Relaxed structures: Y4LuP5

Biaxial strain was applied to Y4LuP5 in the (001) plane. Positive strain is tensile. The atoms and the rest of the lattice relaxed, so that the only stress is the imposed one.

Y4LuP5 (I4/m), +1% biaxial strain in the (001) plane, relaxed in r2SCAN (VASP):
{"group": "I4/m", "cell": {"a": 9.026, "c": 5.636}, "sites": [["Lu", "2a", 0, 0, 0], ["P", "2b", 0, 0, 0.5], ["P", "8h", 0.0987, 0.7032, 0], ["Y", "8h", 0.0992, 0.7003, 0.5]]}

Y4LuP5 (I4/m), +1% biaxial strain in the (001) plane, relaxed in PBEsol (VASP):
{"group": "I4/m", "cell": {"a": 8.9, "c": 5.56}, "sites": [["Lu", "2a", 0, 0, 0], ["P", "2b", 0, 0, 0.5], ["P", "8h", 0.0989, 0.7033, 0], ["Y", "8h", 0.0991, 0.7001, 0.5]]}

Y4LuP5 (I4/m), +2% biaxial strain in the (001) plane, relaxed in r2SCAN (VASP):
{"group": "I4/m", "cell": {"a": 9.115, "c": 5.62}, "sites": [["Lu", "2a", 0, 0, 0], ["P", "2b", 0, 0, 0.5], ["P", "8h", 0.0987, 0.7032, 0], ["Y", "8h", 0.0993, 0.7004, 0.5]]}

Y4LuP5 (I4/m), +2% biaxial strain in the (001) plane, relaxed in PBEsol (VASP):
{"group": "I4/m", "cell": {"a": 8.988, "c": 5.547}, "sites": [["Lu", "2a", 0, 0, 0], ["P", "2b", 0, 0, 0.5], ["P", "8h", 0.0988, 0.7032, 0], ["Y", "8h", 0.0992, 0.7002, 0.5]]}

Y4LuP5 (I4/m), +3% biaxial strain in the (001) plane, relaxed in r2SCAN (VASP):
{"group": "I4/m", "cell": {"a": 9.204, "c": 5.604}, "sites": [["Lu", "2a", 0, 0, 0], ["P", "2b", 0, 0, 0.5], ["P", "8h", 0.0986, 0.7032, 0], ["Y", "8h", 0.0994, 0.7005, 0.5]]}

Y4LuP5 (I4/m), +3% biaxial strain in the (001) plane, relaxed in PBEsol (VASP):
{"group": "I4/m", "cell": {"a": 9.076, "c": 5.535}, "sites": [["Lu", "2a", 0, 0, 0], ["P", "2b", 0, 0, 0.5], ["P", "8h", 0.0988, 0.7032, 0], ["Y", "8h", 0.0992, 0.7003, 0.5]]}

Y4LuP5 (I4/m), +3% biaxial strain in the (001) plane, relaxed in OFR2 (VASP):
{"group": "I4/m", "cell": {"a": 9.123, "c": 5.557}, "sites": [["Lu", "2a", 0, 0, 0], ["P", "2b", 0, 0, 0.5], ["P", "8h", 0.0986, 0.7033, 0], ["Y", "8h", 0.0993, 0.7004, 0.5]]}

Y4LuP5 (I4/m), +3% biaxial strain in the (001) plane, other dimensions held, relaxed in r2SCAN (VASP):
{"group": "I4/m", "cell": {"a": 9.204, "c": 5.653}, "sites": [["Lu", "2a", 0, 0, 0], ["P", "2b", 0, 0, 0.5], ["P", "8h", 0.0987, 0.7031, 0], ["Y", "8h", 0.0994, 0.7005, 0.5]]}

Y4LuP5 (I4/m), +3% biaxial strain in the (001) plane, other dimensions held, relaxed in PBEsol (VASP):
{"group": "I4/m", "cell": {"a": 9.076, "c": 5.574}, "sites": [["Lu", "2a", 0, 0, 0], ["P", "2b", 0, 0, 0.5], ["P", "8h", 0.0988, 0.7032, 0], ["Y", "8h", 0.0993, 0.7003, 0.5]]}
